Orthorhombic TiPdO4 from first principles

TiPdO4 was derived from RuPdO4 (Cmmm) by replacing Ru by Ti.

Method
Our DFT code relaxed the cell in r2SCAN, with our DFT code's soft PAW datasets, plane waves to 500 eV, Gaussian smearing of 0.1 eV. That geometry also served for PBEsol+SOC (VASP). A copy was also relaxed with PBEsol (our DFT code) and the machine-learned potential MACE-MPA-0.

Computing times, on virtual CPUs of a shared AMD EPYC server
Method | k-points | One run
r2SCAN (our DFT code) | 8×8×11 | 52 s on 1 CPU
r2SCAN (VASP) | 8×8×11 | not given
PBEsol (our DFT code) | 8×8×11 | 33 s on 1 CPU
PBEsol+SOC (VASP) | 8×8×11 | not given
TPSS (VASP) | 8×8×11 | not given
rMS-RPBEl (VASP) | 8×8×11 | not given
HSE06 (our DFT code) | 7×7×9 | 86 s on 2 CPUs
MACE-MPA-0 | n/a | under 1 s on 1 CPU
PBEsol+DMFT (w2dynamics) | 16×10×10 | not given
One run is the wall time to compute the 6-atom cell from scratch, at fixed geometry with those k-points, plus any analysis of its bands, orbitals and charges, which differs between methods. DMFT's k-points and times are for primitive cells, which can have fewer atoms, and one run covers its bands and all the iterations of its loop.

The density of states is a broadened average over interpolated bands, and can be 20% or more from the value at the Fermi level itself.

Structure
The crystal is orthorhombic (Cmmm). Its primitive cell in POSCAR format:
TiPdO4
1.0
3.2393 -3.209 0
3.2393 3.209 0
0 0 3.0353
O Ti Pd
4 1 1
Direct
0.1966 0.1966 0.5
0.8034 0.8034 0.5
0.6911 0.3089 0
0.3089 0.6911 0
0.5 0.5 0.5
0 0 0

Properties
Formation energy (eV/atom): r2SCAN gives −1.866, PBEsol gives −1.751, MACE-MPA-0 gives −1.793
Volume per atom (Å³): r2SCAN gives 10.52, PBEsol gives 10.43, MACE-MPA-0 gives 10.94
Bulk modulus (GPa): MACE-MPA-0 gives 199
Density of states at E_F (states/eV per atom): r2SCAN gives 0.04, PBEsol gives 0.12, PBEsol+SOC gives 0.13
Highest phonon at Γ (cm⁻¹): PBEsol gives 748, MACE-MPA-0 gives 660

It has no band gap in r2SCAN, and the states at the Fermi level are mainly O p and Pd d. Dynamical mean-field theory (PBEsol+DMFT in w2dynamics; U = 5.2 eV and J = 0.7 eV on Pd d; a static U of 8 eV on O p) describes the paramagnet at 600 K. Such results depend on U and J, and a gap is typically 0.6 eV off. The paramagnet is an insulator, whose states are 38% Pd d just below the gap and 38% just above. It has a gap of about 1.0 eV and no large unscreened d moment.

Stability
At 0 K, PBEsol finds almost no stiffness against one strain.